Cu2Ga2S3Te (P3m1)

This crystal was derived from In2Ga2S3Te (P3m1; itself made from GaS by substitution) by replacing In by Cu.

Our DFT code relaxed the cell in r2SCAN+D3(BJ), with our DFT code's soft PAW datasets, plane waves to 500 eV, Gaussian smearing of 0.1 eV. A copy was also relaxed with the hybrid HSE06+D3(BJ) (our DFT code), rVV10 (our DFT code) and LDA (VASP).

Computing times, on virtual CPUs of a shared AMD EPYC server
Method | k-points | One run
r2SCAN+D3(BJ) (our DFT code) | 12×12×3 | 84 s on 1 CPU
rVV10 (our DFT code) | 12×12×3 | 53 s on 1 CPU
LDA (VASP) | 12×12×3 | not given
LAK (VASP) | 12×12×3 | not given
HLE17 (VASP) | 12×12×3 | not given
HSE06+D3(BJ) (our DFT code) | 11×11×3 | 53 s on 8 CPUs
One run is the wall time to compute the 8-atom cell from scratch, at fixed geometry with those k-points, plus any analysis of its bands, orbitals and charges, which differs between methods.

An atom moved by 0.9 Å as the cell relaxed, so its bonds may not be those that it was built with. The cell's proportions changed by 29% as it relaxed. A machine-learned potential finds that this structure, once disturbed, distorts and gains at least 161 meV per atom. The formation energy's elemental references include the S8 molecule. HSE06+D3(BJ) (our DFT code): In tests on layered crystals, this functional made a layer's own lattice about 1% too small, and put the layers about 3% too close. HSE06+D3(BJ) tends to make a metal's bands too wide and its moments too large, so a GGA is often nearer to measurement. The density of states is a broadened average over interpolated bands, and can be 20% or more from the value at the Fermi level itself.

The crystal is trigonal (P3m1). Its primitive cell in POSCAR format:
Cu2Ga2S3Te
1.0
3.8899 0 0
-1.9449 3.3687 0
0 0 12.647
S Ga Cu Te
3 2 2 1
Direct
0.6667 0.3333 0.8992
0 0 0.0973
0.6667 0.3333 0.6395
0.6667 0.3333 0.2743
0 0 0.7161
0 0 0.9068
0.6667 0.3333 0.0855
0 0 0.3813

Method | Formation energy (eV/atom) | Volume per atom (Å³) | Density of states at E_F (states/eV per atom) | Highest phonon at Γ (cm⁻¹)
r2SCAN+D3(BJ) | −0.331 | 20.72 | 0.23 | 288
HSE06+D3(BJ) | −0.305 | 19.63 | 0.06 | n/a
rVV10 | −0.299 | 21.87 | 0.35 | 254
LDA | −0.294 | 19.77 | 0.26 | n/a

It has no band gap in r2SCAN+D3(BJ), and the states at the Fermi level are mainly S p and Cu d. It has none in HSE06+D3(BJ) either.

At 0 K, r2SCAN+D3(BJ) finds it unstable, with imaginary vibration at the zone centre (down to 39i cm⁻¹).